Relaxed structures: Cu2PdCo4Ni

In Cu2PdCo4Ni, a fraction x of the Ni atoms was replaced by Pt. Every composition used one cell of 16 atoms with 2 of these sites, and the atoms and the lattice relaxed.

Cu2PdCo4Ni (P4/mmm), spin-polarized, relaxed in r2SCAN (our DFT code):
{"group": "P4/mmm", "cell": {"a": 3.496, "c": 7.582}, "sites": [["Co", "4i", 0, 0.5, 0.2396], ["Cu", "1b", 0, 0, 0.5], ["Cu", "1c", 0.5, 0.5, 0], ["Ni", "1a", 0, 0, 0], ["Pd", "1d", 0.5, 0.5, 0.5]]}

Cu2PdCo4Ni (P4/mmm), spin-polarized, relaxed in PBEsol (VASP):
{"group": "P4/mmm", "cell": {"a": 3.499, "c": 7.347}, "sites": [["Co", "4i", 0, 0.5, 0.2399], ["Cu", "1b", 0, 0, 0.5], ["Cu", "1c", 0.5, 0.5, 0], ["Ni", "1a", 0, 0, 0], ["Pd", "1d", 0.5, 0.5, 0.5]]}

Cu2PdCo4Ni (P4/mmm), spin-polarized, relaxed in LDA (our DFT code):
{"group": "P4/mmm", "cell": {"a": 3.463, "c": 7.237}, "sites": [["Co", "4i", 0, 0.5, 0.2394], ["Cu", "1b", 0, 0, 0.5], ["Cu", "1c", 0.5, 0.5, 0], ["Ni", "1a", 0, 0, 0], ["Pd", "1d", 0.5, 0.5, 0.5]]}

Cu4Pd2Co8NiPt (I4/mmm), spin-polarized, relaxed in PBEsol (VASP):
{"group": "I4/mmm", "cell": {"a": 5.006, "c": 14.792}, "sites": [["Co", "16m", 0.2415, 0.2415, 0.3776], ["Cu", "4c", 0, 0.5, 0], ["Cu", "4e", 0, 0, 0.2463], ["Ni", "2b", 0, 0, 0.5], ["Pd", "4d", 0, 0.5, 0.25], ["Pt", "2a", 0, 0, 0]]}

Cu4Pd2Co8NiPt (I4/mmm), spin-polarized, relaxed in LDA (our DFT code):
{"group": "I4/mmm", "cell": {"a": 4.958, "c": 14.578}, "sites": [["Co", "16m", 0.2405, 0.2405, 0.3777], ["Cu", "4c", 0, 0.5, 0], ["Cu", "4e", 0, 0, 0.2457], ["Ni", "2b", 0, 0, 0.5], ["Pd", "4d", 0, 0.5, 0.25], ["Pt", "2a", 0, 0, 0]]}

Cu2PdCo4Pt (P4/mmm), spin-polarized, relaxed in r2SCAN (our DFT code):
{"group": "P4/mmm", "cell": {"a": 3.568, "c": 7.727}, "sites": [["Co", "4i", 0, 0.5, 0.2493], ["Cu", "1b", 0, 0, 0.5], ["Cu", "1c", 0.5, 0.5, 0], ["Pd", "1d", 0.5, 0.5, 0.5], ["Pt", "1a", 0, 0, 0]]}

Cu2PdCo4Pt (P4/mmm), spin-polarized, relaxed in PBEsol (VASP):
{"group": "P4/mmm", "cell": {"a": 3.566, "c": 7.489}, "sites": [["Co", "4i", 0, 0.5, 0.2503], ["Cu", "1b", 0, 0, 0.5], ["Cu", "1c", 0.5, 0.5, 0], ["Pd", "1d", 0.5, 0.5, 0.5], ["Pt", "1a", 0, 0, 0]]}

Cu2PdCo4Pt (P4/mmm), spin-polarized, relaxed in LDA (our DFT code):
{"group": "P4/mmm", "cell": {"a": 3.531, "c": 7.39}, "sites": [["Co", "4i", 0, 0.5, 0.2506], ["Cu", "1b", 0, 0, 0.5], ["Cu", "1c", 0.5, 0.5, 0], ["Pd", "1d", 0.5, 0.5, 0.5], ["Pt", "1a", 0, 0, 0]]}
